Relaxed structures: Bi2Sb2SeTe5

In a sheet of Bi2Sb2SeTe5, one Sb atom in 4 (next to 1 Se and 5 Te) was replaced by Si, Cd or Sn. All runs used one cell of 20 atoms, in which the atoms and the in-plane lattice relaxed.

A sheet of Bi2Sb2SeTe5, relaxed in PBEsol (GPAW):
20
Lattice="-4.2453 7.3488 0 -4.2453 -7.3488 0 0 0 20.4959" pbc="T T F"
Te -6.368 1.302 6.489
Te -2.123 1.302 6.489
Se -4.245 -2.518 6.733
Se -4.245 4.83 6.733
Sb -4.245 -4.831 8.14
Sb -4.245 2.518 8.14
Bi -6.368 -1.266 8.263
Bi -2.123 -1.266 8.263
Te -4.245 -7.296 10.231
Te -4.245 0.053 10.231
Te -6.368 3.613 10.214
Te -2.123 3.613 10.214
Bi -4.245 -2.436 12.185
Bi -4.245 4.913 12.185
Sb -6.368 1.199 12.299
Sb -2.123 1.199 12.299
Te -4.245 -4.964 13.968
Te -6.368 -1.176 13.983
Te -2.123 -1.176 13.983
Te -4.245 2.385 13.968

Cd substituting for Sb (next to 1 Se and 5 Te) in a sheet of Bi2Sb2SeTe5, 1 in 4, relaxed in PBEsol (GPAW):
20
Lattice="-4.2254 7.3228 0 -4.2254 -7.3228 0 0 0 20.4959" pbc="T T F"
Te -6.266 1.299 6.578
Te -2.185 1.299 6.578
Se -4.225 -2.32 6.72
Se -4.225 4.772 6.757
Cd -4.225 -4.737 7.86
Bi -6.306 -1.238 8.246
Bi -2.145 -1.238 8.246
Sb -4.225 2.503 8.234
Te -6.211 -3.779 10.197
Te -2.24 -3.779 10.197
Te -4.225 -7.223 10.287
Te -4.225 0.033 10.286
Bi -4.225 4.859 12.047
Bi -4.225 -2.445 12.264
Sb -6.361 1.184 12.3
Sb -2.09 1.184 12.3
Te -4.225 -4.97 14.018
Te -6.409 -1.215 13.967
Te -2.042 -1.215 13.967
Te -4.225 2.383 13.96

Sn substituting for Sb (next to 1 Se and 5 Te) in a sheet of Bi2Sb2SeTe5, 1 in 4, relaxed in PBEsol (GPAW):
20
Lattice="-4.2326 7.3642 0 -4.2326 -7.3642 0 0 0 20.4959" pbc="T T F"
Te -6.328 1.304 6.517
Te -2.137 1.304 6.517
Se -4.233 -2.507 6.743
Se -4.233 4.822 6.726
Sb -4.233 2.517 8.146
Sn -4.233 -4.836 8.185
Bi -6.338 -1.27 8.234
Bi -2.127 -1.27 8.234
Te -4.233 -7.329 10.244
Te -4.233 0.037 10.236
Te -6.344 3.62 10.206
Te -2.121 3.62 10.206
Bi -4.233 -2.444 12.191
Bi -4.233 4.938 12.219
Sb -6.352 1.208 12.265
Sb -2.114 1.208 12.265
Te -4.233 -4.987 13.962
Te -6.333 -1.158 13.979
Te -2.133 -1.158 13.979
Te -4.233 2.382 13.954
